Relaxed structures: MnPd12Au3

One point defect at a time was put into MnPd12Au3: Pd vacancy (site 2 of 5); Pd-on-Au antisite (site 1 of 2); Au vacancy (site 2 of 2). The perfect cell has 32 atoms. Its lattice was held, and the atoms relaxed.

MnPd12Au3 (P4/mmm), spin-polarized, relaxed in r2SCAN:
{"group": "P4/mmm", "cell": {"a": 3.941, "c": 15.855}, "sites": [["Au", "1b", 0, 0, 0.5], ["Au", "2g", 0, 0, 0.2477], ["Mn", "1a", 0, 0, 0], ["Pd", "1c", 0.5, 0.5, 0], ["Pd", "1d", 0.5, 0.5, 0.5], ["Pd", "2h", 0.5, 0.5, 0.2468], ["Pd", "4i", 0, 0.5, 0.1203], ["Pd", "4i", 0, 0.5, 0.3738]]}

A neutral Pd vacancy (site 2 of 5) in MnPd12Au3 (P4/mmm), 32-atom cell, spin-polarized, relaxed in r2SCAN:
{"group": "I4/mmm", "cell": {"a": 5.574, "c": 31.709}, "sites": [["Au", "4c", 0, 0.5, 0], ["Au", "8g", 0, 0.5, 0.1253], ["Mn", "4d", 0, 0.5, 0.25], ["Pd", "2a", 0, 0, 0], ["Pd", "4e", 0, 0, 0.126], ["Pd", "4e", 0, 0, 0.2501], ["Pd", "4e", 0, 0, 0.3743], ["Pd", "16m", 0.2477, 0.2477, 0.4381], ["Pd", "16m", 0.2498, 0.2498, 0.1895]]}

A neutral Pd vacancy (site 2 of 5) in MnPd12Au3 (P4/mmm), 32-atom cell, spin-polarized, relaxed in PBEsol:
{"group": "I4/mmm", "cell": {"a": 5.52, "c": 31.374}, "sites": [["Au", "4c", 0, 0.5, 0], ["Au", "8g", 0, 0.5, 0.1255], ["Mn", "4d", 0, 0.5, 0.25], ["Pd", "2a", 0, 0, 0], ["Pd", "4e", 0, 0, 0.1262], ["Pd", "4e", 0, 0, 0.2501], ["Pd", "4e", 0, 0, 0.3741], ["Pd", "16m", 0.2478, 0.2478, 0.438], ["Pd", "16m", 0.2498, 0.2498, 0.1898]]}

A neutral Pd-on-Au antisite (site 1 of 2) in MnPd12Au3 (P4/mmm), 32-atom cell, spin-polarized, relaxed in r2SCAN:
{"group": "I4/mmm", "cell": {"a": 5.574, "c": 31.709}, "sites": [["Au", "2a", 0, 0, 0], ["Au", "4e", 0, 0, 0.1256], ["Au", "4e", 0, 0, 0.374], ["Mn", "4e", 0, 0, 0.2501], ["Pd", "2b", 0, 0, 0.5], ["Pd", "4c", 0, 0.5, 0], ["Pd", "4d", 0, 0.5, 0.25], ["Pd", "8g", 0, 0.5, 0.1261], ["Pd", "16m", 0.2484, 0.2484, 0.4376], ["Pd", "16m", 0.2498, 0.2498, 0.1896]]}

A neutral Pd-on-Au antisite (site 1 of 2) in MnPd12Au3 (P4/mmm), 32-atom cell, spin-polarized, relaxed in PBEsol:
{"group": "I4/mmm", "cell": {"a": 5.52, "c": 31.374}, "sites": [["Au", "2a", 0, 0, 0], ["Au", "4e", 0, 0, 0.1258], ["Au", "4e", 0, 0, 0.3737], ["Mn", "4e", 0, 0, 0.25], ["Pd", "2b", 0, 0, 0.5], ["Pd", "4c", 0, 0.5, 0], ["Pd", "4d", 0, 0.5, 0.25], ["Pd", "8g", 0, 0.5, 0.1263], ["Pd", "16m", 0.2486, 0.2486, 0.4374], ["Pd", "16m", 0.2498, 0.2498, 0.19]]}

A neutral Au vacancy (site 2 of 2) in MnPd12Au3 (P4/mmm), 32-atom cell, spin-polarized, relaxed in r2SCAN:
{"group": "I4mm", "cell": {"a": 5.574, "c": 31.709}, "sites": [["Au", "2a", 0, 0, 0.1237], ["Au", "2a", 0, 0, 0.2517], ["Au", "2a", 0, 0, 0.3763], ["Au", "2a", 0, 0, 0.6241], ["Au", "2a", 0, 0, 0.7514], ["Mn", "2a", 0, 0, 0.4974], ["Mn", "2a", 0, 0, 0.9989], ["Pd", "4b", 0, 0.5, 0.1232], ["Pd", "4b", 0, 0.5, 0.252], ["Pd", "4b", 0, 0.5, 0.3765], ["Pd", "4b", 0, 0.5, 0.4983], ["Pd", "8c", 0.246, 0.246, 0.8155], ["Pd", "8c", 0.246, 0.246, 0.9374], ["Pd", "8c", 0.2496, 0.2496, 0.5593], ["Pd", "8c", 0.2497, 0.2497, 0.1877]]}

A neutral Au vacancy (site 2 of 2) in MnPd12Au3 (P4/mmm), 32-atom cell, spin-polarized, relaxed in PBEsol:
{"group": "I4mm", "cell": {"a": 5.52, "c": 31.374}, "sites": [["Au", "2a", 0, 0, 0.1235], ["Au", "2a", 0, 0, 0.2518], ["Au", "2a", 0, 0, 0.3765], ["Au", "2a", 0, 0, 0.6238], ["Au", "2a", 0, 0, 0.7513], ["Mn", "2a", 0, 0, 0.4977], ["Mn", "2a", 0, 0, 0.9988], ["Pd", "4b", 0, 0.5, 0.1231], ["Pd", "4b", 0, 0.5, 0.2519], ["Pd", "4b", 0, 0.5, 0.3767], ["Pd", "4b", 0, 0.5, 0.4983], ["Pd", "8c", 0.2461, 0.2461, 0.8156], ["Pd", "8c", 0.2462, 0.2462, 0.9378], ["Pd", "8c", 0.2496, 0.2496, 0.1877], ["Pd", "8c", 0.2497, 0.2497, 0.559]]}
